Computed properties of NbAg2Cu (P4/mmm)

NbAg2Cu was built from NbRu2Cu (P4/mmm) by replacing Ru by Ag.

How was it computed?
Structure relaxed by r2SCAN in our DFT code. Relaxed separately: the hybrid HSE06 (our DFT code).

Computing times, on virtual CPUs of a shared AMD EPYC server
Method | k-points | One run
r2SCAN (our DFT code) | 9×9×10 | 63 s on 1 CPU
r2SCAN (our DFT code, second run) | 9×9×10 | 30 s on 1 CPU
HISS (our DFT code) | 7×7×8 | 52 s on 6 CPUs
HSE06 (our DFT code) | 7×7×8 | 41 s on 6 CPUs
One run is the wall time to compute the 4-atom cell from scratch, at fixed geometry with those k-points, plus any analysis of its bands, orbitals and charges, which differs between methods.

The cell's proportions changed by 28% as it relaxed. A machine-learned potential finds that this structure, once disturbed, distorts and gains at least 223 meV per atom. r2SCAN tends to overstate a metal's moments. The plasma energy is the unscreened one, from the bands' slopes on the Fermi surface, which was sampled on a fine grid of its own, and not on the k-mesh. It is not the plasmon's energy, which is shifted by transitions between bands. Among metals that have been measured, Drude fits to optical data mostly come within 10% of such values for simple and noble metals. They are up to about 40% lower for transition metals and their compounds, and lower still for strongly correlated ones. The mean over directions is a root mean square. HSE06 tends to make a metal's bands too wide and its moments too large, so a GGA is often nearer to measurement. The spins were started parallel, and another order may lie lower. A review of the runs doubts the spin moment per atom from LDA (VASP), LDA (FLEUR) and SOGGA (VASP), as a missing or small moment may come from starting with too little spin, or none.

Where are the atoms?
The crystal is tetragonal (P4/mmm). Its primitive cell in fractional coordinates:
a, b, c = 3.919, 3.919, 4.359 Å; α, β, γ = 90°, 90°, 90°
Cu 0.5 0.5 0
Nb 0 0 0
Ag 0 0.5 0.5
Ag 0.5 0 0.5

What does the calculation predict?
Formation energy (eV/atom): r2SCAN gives 0.509, HSE06 gives 0.491
Spin moment per atom (μB): r2SCAN gives 0.73, HSE06 gives 0.82
Volume per atom (Å³): r2SCAN gives 16.74, HSE06 gives 17.12
Drude plasma energy (mean over directions), in eV: r2SCAN gives 4.71

It has no band gap in r2SCAN. It has none in HISS or HSE06 either. All-electron LDA in the program FLEUR disagrees on the spin moment per atom, giving 0.00 μB. SOGGA in the program VASP disagrees on the spin moment per atom, giving 0.00 μB. The machine-learned potential MACE-MPA-0 has no result, as it relaxes the crystal to another structure.

What is known of its stability?
At 0 K, PBEsol in our DFT code finds it unstable against strain, though HSE06 finds no imaginary vibration at the zone centre. In r2SCAN it is unstable against its elements.